Trigonal LiNi2Au9 from first principles

This crystal was derived from PdCu3 (Pm-3m) by replacing 33.3% of the Pd by Li in an ordered pattern, then replacing Cu by Au, then replacing Pd by Ni.

Method
We optimised the atoms and lattice with plane-wave r2SCAN, keeping the symmetry. For comparison we relaxed it with the hybrid HSE06, PBEsol and the machine-learned potential MACE-MPA-0.

Computing times, on virtual CPUs of a shared AMD EPYC server
Method | k-points | One run
r2SCAN | 7×7×5 | 88 s on 1 CPU
PBEsol | 7×7×5 | 43 s on 1 CPU
r2SCAN (second run) | 7×7×5 | 79 s on 2 CPUs
HISS | 7×7×5 | 67 s on 12 CPUs
HSE06 | 7×7×5 | 72 s on 12 CPUs
MACE-MPA-0 | n/a | under 1 s on 1 CPU
One run is the wall time to compute the 12-atom cell from scratch, at fixed geometry with those k-points, plus any analysis of its bands, orbitals and charges, which differs between methods.

The properties listed below are for a state with no moment on Ni. HSE06 tends to make a metal's bands too wide and its moments too large, so a GGA is often nearer to measurement. The density of states is a broadened average over interpolated bands, and can be 20% or more from the value at the Fermi level itself. A review of the runs doubts the density of states, as the average over energy may be far from the value at the Fermi level itself, and can even change the other way.

Properties
Formation energy (eV/atom): r2SCAN gives −0.055, HSE06 gives −0.031, PBEsol gives −0.074, MACE-MPA-0 gives −0.058
Volume per atom (Å³): r2SCAN gives 15.96, HSE06 gives 16.00, PBEsol gives 15.54, MACE-MPA-0 gives 16.54
Bulk modulus (GPa): HSE06 gives 139, PBEsol gives 164, MACE-MPA-0 gives 124
Density of states within 0.4 eV of E_F (states/eV per atom): r2SCAN gives 0.59, HSE06 gives 0.33, PBEsol gives 0.62
Highest phonon at Γ (cm⁻¹): r2SCAN gives 297, HSE06 gives 298, PBEsol gives 316, MACE-MPA-0 gives 266

It has no band gap in r2SCAN, and the states at the Fermi level are mainly Ni d and Au d. It has none in HISS or HSE06 either.

Stability
At 0 K, r2SCAN finds no imaginary vibration at the zone centre.

Structure
The crystal is trigonal, P-3m1 (No. 164), with a = 5.619 Å, c = 7.003 Å. Its sites are Au 3e (0, 1/2, 0), 6i (0.1674, 0.3349, 0.335); Li 1a (0, 0, 0); Ni 2d (2/3, 1/3, 0.320).